Relaxed structures: LuTaO4

In LuTaO4, a fraction x of the Ta atoms was replaced by Nb. Every composition used one cell of 12 atoms with 2 of these sites, and the atoms and the lattice relaxed.

Lu2TaNbO8 (P2), relaxed in PBE (VASP):
{"group": "P2", "cell": {"a": 5.018, "b": 5.714, "c": 5.234, "beta": 93.55}, "sites": [["Lu", "1a", 0, 0.7964, 0], ["Lu", "1b", 0, 0.201, 0.5], ["Nb", "1c", 0.5, 0.3142, 0], ["O", "2e", 0.2414, 0.1092, 0.8519], ["O", "2e", 0.2415, 0.893, 0.3505], ["O", "2e", 0.2804, 0.5932, 0.7896], ["O", "2e", 0.2828, 0.4077, 0.2901], ["Ta", "1d", 0.5, 0.6821, 0.5]]}
